Rb2BeO2 (Ibam)

This crystal was derived from K2ZnO2 (Ibam) by replacing K by Rb, then replacing Zn by Be.

r2SCAN: meta-GGA DFT, gave the structure
HSE06: hybrid DFT, relaxed for itself
PBEsol: plane-wave DFT, relaxed for itself
SevenNet-0: machine-learned potential, relaxed for itself

Computing times, on virtual CPUs of a shared AMD EPYC server
Method | k-points | One run
r2SCAN | 6×6×6 | 50 s on 1 CPU
PBEsol | 6×6×6 | 33 s on 1 CPU
r2SCANh | 4×4×4 | 45 s on 2 CPUs
HSE06 | 4×4×4 | 59 s on 1 CPU
SevenNet-0 | n/a | under 1 s on 1 CPU
One run is the wall time to compute the 10-atom cell from scratch, at fixed geometry with those k-points, plus any analysis of its bands, orbitals and charges, which differs between methods. Semilocal runs correct the energies, forces and stresses of r2SCANh and HSE06 for a coarse k-mesh, and a single run's time leaves them out.

The cell's proportions changed by 25% as it relaxed. The HSE06 k-mesh is coarse, which can put its gap about 0.05 eV off.

The crystal is orthorhombic (Ibam). Its primitive cell in extended XYZ format, in Å:
10
Lattice="-3.3095 5.5432 2.3189 3.3095 -5.5432 2.3189 3.3095 5.5432 -2.3189" pbc="T T T"
O 0.87 0.878 2.319
O 2.439 4.665 0
O -2.439 4.665 2.319
O 5.749 0.878 0
Rb 1.237 3.898 2.319
Rb 2.072 1.645 0
Rb 1.237 7.188 0
Rb 2.072 -1.645 2.319
Be 0 0 3.478
Be 0 0 1.159

Property | r2SCAN | HSE06 | PBEsol | SevenNet-0
Band gap (eV) | 2.83 | 3.37 | 2.30 | n/a
Formation energy (eV/atom) | −1.872 | −1.706 | −1.756 | −1.734
Volume per atom (Å³) | 17.02 | 17.59 | 16.86 | 17.71
Mean static permittivity | 9.0 | n/a | 9.5 | n/a
Bulk modulus (GPa) | n/a | 23 | 27 | 25
Harmonic-mean electron mass (m_e) | 0.469 | 0.470 | 0.426 | n/a
Harmonic-mean hole mass (m_e) | 2.68 | 2.69 | 2.58 | n/a

In r2SCAN the gap is indirect; the valence edge is mainly O p; the conduction edge is mainly Rb s.

A sample of this composition has been made, with a cell that fits P21/c (Kastner et al., 1975).

At 0 K, r2SCAN finds no imaginary vibration at the zone centre.